Relaxed structures: Sc3InO2

In Sc3InO2, one In atom in 4 was replaced by Ge or Cd. All runs used one cell of 24 atoms, in which the atoms and the lattice relaxed.

Sc3InO2 (Pmmn), relaxed in r2SCAN:
{"group": "Pmmn", "origin": 2, "cell": {"a": 3.501, "b": 10.657, "c": 5.791}, "sites": [["In", "2b", 0.25, 0.75, 0.378], ["O", "4e", 0.25, 0.0644, 0.1221], ["Sc", "2a", 0.25, 0.25, 0.1876], ["Sc", "4e", 0.25, 0.021, 0.7729]]}

Sc3InO2 (Pmmn), relaxed in PBEsol:
{"group": "Pmmn", "origin": 2, "cell": {"a": 3.488, "b": 10.598, "c": 5.683}, "sites": [["In", "2b", 0.25, 0.75, 0.3717], ["O", "4e", 0.25, 0.0642, 0.1248], ["Sc", "2a", 0.25, 0.25, 0.1904], ["Sc", "4e", 0.25, 0.0211, 0.7716]]}

Sc3InO2 (Pmmn), relaxed in r2SCAN+D3(BJ):
{"group": "Pmmn", "origin": 2, "cell": {"a": 3.488, "b": 10.626, "c": 5.731}, "sites": [["In", "2b", 0.25, 0.75, 0.3751], ["O", "4e", 0.25, 0.0642, 0.1235], ["Sc", "2a", 0.25, 0.25, 0.1883], ["Sc", "4e", 0.25, 0.0215, 0.7713]]}

Sc3InO2 (Pmmn), relaxed in HSE06:
{"group": "Pmmn", "origin": 2, "cell": {"a": 3.485, "b": 10.692, "c": 5.789}, "sites": [["In", "2b", 0.25, 0.75, 0.381], ["O", "4e", 0.25, 0.0648, 0.1192], ["Sc", "2a", 0.25, 0.25, 0.1764], ["Sc", "4e", 0.25, 0.0184, 0.7718]]}

Sc3InO2 (Pmmn), relaxed in HSE12:
{"group": "Pmmn", "origin": 2, "cell": {"a": 3.477, "b": 10.682, "c": 5.787}, "sites": [["In", "2b", 0.25, 0.75, 0.3818], ["O", "4e", 0.25, 0.0648, 0.1187], ["Sc", "2a", 0.25, 0.25, 0.1745], ["Sc", "4e", 0.25, 0.0182, 0.7717]]}

Ge substituting for In in Sc3InO2 (Pmmn), 1 in 4, relaxed in r2SCAN:
{"group": "Amm2", "cell": {"a": 10.345, "b": 7.03, "c": 11.744}, "sites": [["Ge", "2a", 0, 0, 0.0548], ["In", "2a", 0, 0, 0.559], ["In", "4e", 0.5, 0.2495, 0.4402], ["O", "4c", 0.3094, 0, 0.1873], ["O", "4c", 0.3098, 0, 0.6856], ["O", "8f", 0.1837, 0.2489, 0.8119], ["Sc", "2b", 0.5, 0, 0.1491], ["Sc", "2b", 0.5, 0, 0.6476], ["Sc", "4c", 0.2737, 0, 0.362], ["Sc", "4c", 0.2783, 0, 0.8586], ["Sc", "4d", 0, 0.2415, 0.863], ["Sc", "8f", 0.2179, 0.2483, 0.1371]]}

Ge substituting for In in Sc3InO2 (Pmmn), 1 in 4, relaxed in PBEsol:
{"group": "Amm2", "cell": {"a": 10.36, "b": 6.99, "c": 11.457}, "sites": [["Ge", "2a", 0, 0, 0.0563], ["In", "2a", 0, 0, 0.5626], ["In", "4e", 0.5, 0.2496, 0.437], ["O", "4c", 0.3101, 0, 0.6849], ["O", "4c", 0.3102, 0, 0.1864], ["O", "8f", 0.1842, 0.2494, 0.8131], ["Sc", "2b", 0.5, 0, 0.1503], ["Sc", "2b", 0.5, 0, 0.6496], ["Sc", "4c", 0.2731, 0, 0.3637], ["Sc", "4c", 0.2758, 0, 0.8609], ["Sc", "4d", 0, 0.2427, 0.8601], ["Sc", "8f", 0.22, 0.2483, 0.1357]]}

Ge substituting for In in Sc3InO2 (Pmmn), 1 in 4, relaxed in r2SCAN+D3(BJ):
{"group": "Amm2", "cell": {"a": 10.348, "b": 6.999, "c": 11.59}, "sites": [["Ge", "2a", 0, 0, 0.056], ["In", "2a", 0, 0, 0.5607], ["In", "4e", 0.5, 0.2495, 0.4386], ["O", "4c", 0.3095, 0, 0.1868], ["O", "4c", 0.3098, 0, 0.685], ["O", "8f", 0.1839, 0.249, 0.8125], ["Sc", "2b", 0.5, 0, 0.1499], ["Sc", "2b", 0.5, 0, 0.6485], ["Sc", "4c", 0.2735, 0, 0.3633], ["Sc", "4c", 0.2779, 0, 0.8599], ["Sc", "4d", 0, 0.2419, 0.8619], ["Sc", "8f", 0.2185, 0.2483, 0.136]]}

Ge substituting for In in Sc3InO2 (Pmmn), 1 in 4, relaxed in HSE06:
{"group": "Amm2", "cell": {"a": 10.395, "b": 7.001, "c": 11.692}, "sites": [["Ge", "2a", 0, 0, 0.054], ["In", "2a", 0, 0, 0.5593], ["In", "4e", 0.5, 0.2495, 0.4404], ["O", "4c", 0.31, 0, 0.1882], ["O", "4c", 0.3103, 0, 0.6868], ["O", "8f", 0.1834, 0.249, 0.8108], ["Sc", "2b", 0.5, 0, 0.1537], ["Sc", "2b", 0.5, 0, 0.6525], ["Sc", "4c", 0.2714, 0, 0.3627], ["Sc", "4c", 0.2753, 0, 0.8598], ["Sc", "4d", 0, 0.2426, 0.8586], ["Sc", "8f", 0.2207, 0.2485, 0.1361]]}

Ge substituting for In in Sc3InO2 (Pmmn), 1 in 4, relaxed in HSE12:
{"group": "Amm2", "cell": {"a": 10.377, "b": 6.988, "c": 11.692}, "sites": [["Ge", "2a", 0, 0, 0.0541], ["In", "2a", 0, 0, 0.559], ["In", "4e", 0.5, 0.2495, 0.4406], ["O", "4c", 0.3098, 0, 0.1884], ["O", "4c", 0.3102, 0, 0.6869], ["O", "8f", 0.1835, 0.249, 0.8106], ["Sc", "2b", 0.5, 0, 0.1538], ["Sc", "2b", 0.5, 0, 0.6526], ["Sc", "4c", 0.2714, 0, 0.3627], ["Sc", "4c", 0.2755, 0, 0.8597], ["Sc", "4d", 0, 0.2424, 0.8585], ["Sc", "8f", 0.2206, 0.2485, 0.1361]]}

Cd substituting for In in Sc3InO2 (Pmmn), 1 in 4, relaxed in r2SCAN:
{"group": "Amm2", "cell": {"a": 10.626, "b": 7.019, "c": 11.521}, "sites": [["Cd", "2a", 0, 0, 0.0624], ["In", "2a", 0, 0, 0.5639], ["In", "4e", 0.5, 0.2495, 0.436], ["O", "4c", 0.3131, 0, 0.6862], ["O", "4c", 0.3134, 0, 0.1879], ["O", "8f", 0.1858, 0.2493, 0.8122], ["Sc", "2b", 0.5, 0, 0.1541], ["Sc", "2b", 0.5, 0, 0.6529], ["Sc", "4c", 0.2707, 0, 0.3628], ["Sc", "4c", 0.2727, 0, 0.8628], ["Sc", "4d", 0, 0.2477, 0.8503], ["Sc", "8f", 0.2249, 0.2488, 0.1365]]}

Cd substituting for In in Sc3InO2 (Pmmn), 1 in 4, relaxed in PBEsol:
{"group": "Amm2", "cell": {"a": 10.568, "b": 6.987, "c": 11.311}, "sites": [["Cd", "2a", 0, 0, 0.0653], ["In", "2a", 0, 0, 0.567], ["In", "4e", 0.5, 0.2495, 0.4331], ["O", "4c", 0.313, 0, 0.6849], ["O", "4c", 0.3132, 0, 0.1865], ["O", "8f", 0.186, 0.2492, 0.8136], ["Sc", "2b", 0.5, 0, 0.1529], ["Sc", "2b", 0.5, 0, 0.6516], ["Sc", "4c", 0.2708, 0, 0.3636], ["Sc", "4c", 0.2732, 0, 0.8635], ["Sc", "4d", 0, 0.2474, 0.8514], ["Sc", "8f", 0.225, 0.2489, 0.1358]]}

Cd substituting for In in Sc3InO2 (Pmmn), 1 in 4, relaxed in r2SCAN+D3(BJ):
{"group": "Amm2", "cell": {"a": 10.595, "b": 6.991, "c": 11.4}, "sites": [["Cd", "2a", 0, 0, 0.0638], ["In", "2a", 0, 0, 0.5652], ["In", "4e", 0.5, 0.2495, 0.4347], ["O", "4c", 0.3128, 0, 0.6854], ["O", "4c", 0.3132, 0, 0.1872], ["O", "8f", 0.186, 0.2493, 0.8129], ["Sc", "2b", 0.5, 0, 0.1539], ["Sc", "2b", 0.5, 0, 0.6528], ["Sc", "4c", 0.2712, 0, 0.3637], ["Sc", "4c", 0.2732, 0, 0.8636], ["Sc", "4d", 0, 0.2476, 0.8504], ["Sc", "8f", 0.2245, 0.2487, 0.1357]]}

Cd substituting for In in Sc3InO2 (Pmmn), 1 in 4, relaxed in HSE06:
{"group": "Amm2", "cell": {"a": 10.655, "b": 6.999, "c": 11.52}, "sites": [["Cd", "2a", 0, 0, 0.0613], ["In", "2a", 0, 0, 0.5628], ["In", "4e", 0.5, 0.2497, 0.4371], ["O", "4c", 0.3137, 0, 0.6878], ["O", "4c", 0.314, 0, 0.1892], ["O", "8f", 0.1855, 0.2495, 0.8108], ["Sc", "2b", 0.5, 0, 0.1591], ["Sc", "2b", 0.5, 0, 0.6579], ["Sc", "4c", 0.2686, 0, 0.3631], ["Sc", "4c", 0.27, 0, 0.8632], ["Sc", "4d", 0, 0.2484, 0.845], ["Sc", "8f", 0.2275, 0.2488, 0.1362]]}

Cd substituting for In in Sc3InO2 (Pmmn), 1 in 4, relaxed in HSE12:
{"group": "Amm2", "cell": {"a": 10.645, "b": 6.989, "c": 11.512}, "sites": [["Cd", "2a", 0, 0, 0.0609], ["In", "2a", 0, 0, 0.5625], ["In", "4e", 0.5, 0.2497, 0.4374], ["O", "4c", 0.3137, 0, 0.6881], ["O", "4c", 0.3141, 0, 0.1896], ["O", "8f", 0.1855, 0.2496, 0.8105], ["Sc", "2b", 0.5, 0, 0.16], ["Sc", "2b", 0.5, 0, 0.6589], ["Sc", "4c", 0.2684, 0, 0.3632], ["Sc", "4c", 0.2695, 0, 0.8634], ["Sc", "4d", 0, 0.2486, 0.8439], ["Sc", "8f", 0.2279, 0.2487, 0.1361]]}
